Relaxed structures: Fe6Co5Ni

One point defect at a time was put into Fe6Co5Ni: Co vacancy (site 1 of 3); Co vacancy (site 2 of 3); Co vacancy (site 3 of 3). The perfect cell has 24 atoms. Its lattice was held, and the atoms relaxed.

Fe6Co5Ni (Pmmm), spin-polarized, relaxed in PBE:
{"group": "Pmmm", "cell": {"a": 2.855, "b": 5.692, "c": 8.507}, "sites": [["Co", "1d", 0.5, 0, 0.5], ["Co", "2s", 0.5, 0, 0.1662], ["Co", "2t", 0.5, 0.5, 0.1683], ["Fe", "2m", 0, 0.2508, 0], ["Fe", "4u", 0, 0.248, 0.3323], ["Ni", "1h", 0.5, 0.5, 0.5]]}

A neutral Co vacancy (site 1 of 3) in Fe6Co5Ni (Pmmm), 24-atom cell, spin-polarized, relaxed in PBE:
{"group": "Fmm2", "cell": {"a": 5.71, "b": 11.384, "c": 17.015}, "sites": [["Co", "4a", 0, 0, 0.0027], ["Co", "4a", 0, 0, 0.1682], ["Co", "4a", 0, 0, 0.333], ["Co", "4a", 0, 0, 0.4993], ["Co", "4a", 0, 0, 0.6651], ["Co", "8c", 0, 0.2457, 0.3344], ["Co", "8c", 0, 0.2485, 0.1687], ["Fe", "16e", 0.2382, 0.1187, 0.9129], ["Fe", "16e", 0.2403, 0.1214, 0.7533], ["Fe", "16e", 0.2491, 0.1261, 0.084], ["Ni", "8c", 0, 0.2458, 0.4958]]}

A neutral Co vacancy (site 2 of 3) in Fe6Co5Ni (Pmmm), 24-atom cell, spin-polarized, relaxed in PBE:
{"group": "Fmmm", "cell": {"a": 5.71, "b": 11.384, "c": 17.015}, "sites": [["Co", "4b", 0, 0, 0.5], ["Co", "8i", 0, 0, 0.1693], ["Co", "8i", 0, 0, 0.3341], ["Co", "16m", 0, 0.2482, 0.3366], ["Fe", "16k", 0.25, 0.127, 0.25], ["Fe", "32p", 0.2386, 0.1187, 0.0807], ["Ni", "8h", 0, 0.243, 0.5]]}

A neutral Co vacancy (site 3 of 3) in Fe6Co5Ni (Pmmm), 24-atom cell, spin-polarized, relaxed in PBE:
{"group": "Fmm2", "cell": {"a": 5.71, "b": 11.384, "c": 17.015}, "sites": [["Co", "4a", 0, 0, 0.0841], ["Co", "4a", 0, 0, 0.4133], ["Co", "4a", 0, 0, 0.9171], ["Co", "8c", 0, 0.2456, 0.0829], ["Co", "8c", 0, 0.2473, 0.248], ["Co", "8c", 0, 0.2483, 0.9189], ["Fe", "16e", 0.2383, 0.122, 0.663], ["Fe", "16e", 0.2402, 0.1205, 0.5029], ["Fe", "16e", 0.2498, 0.1276, 0.3341], ["Ni", "4a", 0, 0, 0.2479], ["Ni", "4a", 0, 0, 0.7539]]}
